Relaxed structures: TiPtSi2

Films of TiPtSi2 with (100) faces were cut to different thicknesses. Each has the bulk's composition, and bare surfaces. Indices refer to the conventional cell of the ordered crystal (Pmn21). The in-plane lattice was held at the bulk's, and all atoms relaxed.

TiPtSi2 (Pmn21), relaxed in r2SCAN:
{"group": "Pmn2_1", "cell": {"a": 3.989, "b": 5.658, "c": 5.089}, "sites": [["Pt", "2a", 0, 0.6032, 0.1317], ["Si", "2a", 0, 0.2199, 0.8594], ["Si", "2a", 0, 0.6714, 0.6438], ["Ti", "2a", 0, 0.084, 0.3652]]}

The (100) surface of TiPtSi2 (Pmn21), 4.0 Å film, relaxed in r2SCAN:
8
Lattice="5.6597 0 0 0 5.0893 0 0 0 15.0095" pbc="T T F"
Si 2.167 0.577 6.364
Pt 2.274 3.24 6.428
Si 4.283 1.915 6.464
Ti 5.097 4.447 6.903
Ti 0.562 1.902 8.106
Si 1.376 4.459 8.545
Pt 3.386 0.695 8.582
Si 3.493 3.122 8.646

The (100) surface of TiPtSi2 (Pmn21), 6.0 Å film, relaxed in r2SCAN:
12
Lattice="5.6597 0 0 0 5.0893 0 0 0 17.0191" pbc="T T F"
Si 1.874 0.69 6.408
Si 4.333 1.841 6.377
Pt 2.228 3.211 6.604
Ti 5.193 4.397 6.825
Pt 3.465 0.714 8.51
Ti 0.498 1.9 8.51
Si 3.751 3.128 8.51
Si 1.38 4.516 8.51
Ti 5.193 4.397 10.194
Pt 2.228 3.211 10.415
Si 1.874 0.69 10.611
Si 4.333 1.841 10.642

The (100) surface of TiPtSi2 (Pmn21), 8.0 Å film, relaxed in r2SCAN:
16
Lattice="5.6597 0 0 0 5.0893 0 0 0 19.0286" pbc="T T F"
Si 1.966 0.68 6.446
Si 4.297 1.837 6.413
Pt 2.271 3.263 6.544
Ti 5.16 4.427 6.787
Ti 0.478 1.828 8.464
Si 3.787 3.212 8.503
Si 1.294 4.409 8.504
Pt 3.445 0.701 8.59
Pt 2.215 3.246 10.439
Si 1.873 0.667 10.526
Si 4.366 1.864 10.525
Ti 5.182 4.372 10.565
Ti 0.5 1.882 12.241
Pt 3.389 0.719 12.484
Si 3.694 3.225 12.583
Si 1.362 4.382 12.615

The (100) surface of TiPtSi2 (Pmn21), 10.0 Å film, relaxed in r2SCAN:
20
Lattice="5.6597 0 0 0 5.0893 0 0 0 21.0382" pbc="T T F"
Si 1.995 0.634 6.444
Si 4.273 1.853 6.459
Pt 2.266 3.264 6.55
Ti 5.146 4.416 6.859
Ti 0.486 1.862 8.338
Si 1.318 4.413 8.537
Pt 3.411 0.732 8.644
Si 3.743 3.214 8.562
Si 1.694 0.778 10.519
Si 4.619 1.824 10.519
Pt 2.189 3.163 10.519
Ti 5.21 4.353 10.519
Pt 3.411 0.732 12.394
Si 3.743 3.214 12.476
Si 1.318 4.413 12.501
Ti 0.486 1.862 12.7
Ti 5.146 4.416 14.18
Pt 2.266 3.264 14.489
Si 1.995 0.634 14.594
Si 4.273 1.853 14.579

The (100) surface of TiPtSi2 (Pmn21), 10.0 Å film, relaxed in PBEsol:
20
Lattice="5.5638 0 0 0 5.0668 0 0 0 21.0382" pbc="T T F"
Si 1.959 0.632 6.418
Si 4.242 1.842 6.432
Pt 2.222 3.242 6.522
Ti 5.036 4.395 6.833
Ti 0.502 1.85 8.343
Si 1.27 4.392 8.522
Pt 3.358 0.733 8.619
Si 3.669 3.194 8.551
Si 1.683 0.777 10.519
Si 4.558 1.813 10.519
Pt 2.142 3.179 10.519
Ti 5.09 4.338 10.519
Pt 3.358 0.733 12.419
Si 3.669 3.194 12.487
Si 1.27 4.392 12.516
Ti 0.502 1.85 12.695
Ti 5.036 4.395 14.205
Pt 2.222 3.242 14.516
Si 1.959 0.632 14.62
Si 4.242 1.842 14.606
